Relaxed structures: Li2CdGeS4

In Li2CdGeS4, a fraction x of the Cd atoms was replaced by Zn. Every composition used one cell of 16 atoms with 2 of these sites, and the atoms and the lattice relaxed.

Li2CdGeS4 (Fmm2), relaxed in r2SCAN (VASP):
{"group": "Fmm2", "cell": {"a": 7.83, "b": 7.842, "c": 11.013}, "sites": [["Cd", "4a", 0, 0, 0], ["Ge", "4a", 0, 0, 0.4999], ["Li", "8b", 0.25, 0.25, 0.2506], ["S", "8c", 0, 0.2235, 0.6243], ["S", "8d", 0.2236, 0, 0.3753]]}

Li2CdGeS4 (started in Fmm2), relaxed in PBEsol (GPAW) (doubtful: it relaxed to a cell whose proportions differ from the given one's by over 8%):
{"group": "I-42m", "cell": {"a": 5.492, "c": 11.107}, "sites": [["Cd", "2a", 0, 0, 0], ["Ge", "2b", 0, 0, 0.5], ["Li", "4d", 0, 0.5, 0.25], ["S", "8i", 0.2264, 0.2264, 0.376]]}

Li4ZnCdGe2S8 (Amm2), relaxed in r2SCAN (VASP):
{"group": "Amm2", "cell": {"a": 7.629, "b": 7.629, "c": 11.213}, "sites": [["Cd", "2b", 0.5, 0, 0.5021], ["Ge", "2a", 0, 0, 0.5056], ["Ge", "2b", 0.5, 0, 0.9944], ["Li", "8f", 0.2431, 0.2448, 0.2498], ["S", "4c", 0.226, 0, 0.6289], ["S", "4c", 0.2634, 0, 0.1134], ["S", "4d", 0, 0.2346, 0.3859], ["S", "4e", 0.5, 0.2282, 0.8719], ["Zn", "2a", 0, 0, 0.9983]]}

Li4ZnCdGe2S8 (Amm2), relaxed in PBEsol (GPAW) (doubtful: it relaxed to a cell whose proportions differ from the given one's by over 8%):
{"group": "Amm2", "cell": {"a": 7.585, "b": 7.577, "c": 11.282}, "sites": [["Cd", "2b", 0.5, 0, 0.5029], ["Ge", "2a", 0, 0, 0.5056], ["Ge", "2b", 0.5, 0, 0.9942], ["Li", "8f", 0.2441, 0.2431, 0.2501], ["S", "4c", 0.2285, 0, 0.6289], ["S", "4c", 0.2612, 0, 0.1126], ["S", "4d", 0, 0.2365, 0.3856], ["S", "4e", 0.5, 0.2313, 0.8725], ["Zn", "2a", 0, 0, 0.9977]]}

Li2ZnGeS4 (Fmm2), relaxed in r2SCAN (VASP):
{"group": "Fmm2", "cell": {"a": 7.454, "b": 7.457, "c": 11.316}, "sites": [["Ge", "4a", 0, 0, 0.4999], ["Li", "8b", 0.25, 0.25, 0.25], ["S", "8c", 0, 0.2393, 0.6179], ["S", "8d", 0.2395, 0, 0.3821], ["Zn", "4a", 0, 0, 0.0002]]}

Li2ZnGeS4 (started in Fmm2), relaxed in PBEsol (GPAW) (doubtful: it relaxed to a cell whose proportions differ from the given one's by over 8%):
{"group": "I-42m", "cell": {"a": 5.247, "c": 11.388}, "sites": [["Ge", "2b", 0, 0, 0.5], ["Li", "4d", 0, 0.5, 0.25], ["S", "8i", 0.2414, 0.2414, 0.3823], ["Zn", "2a", 0, 0, 0]]}
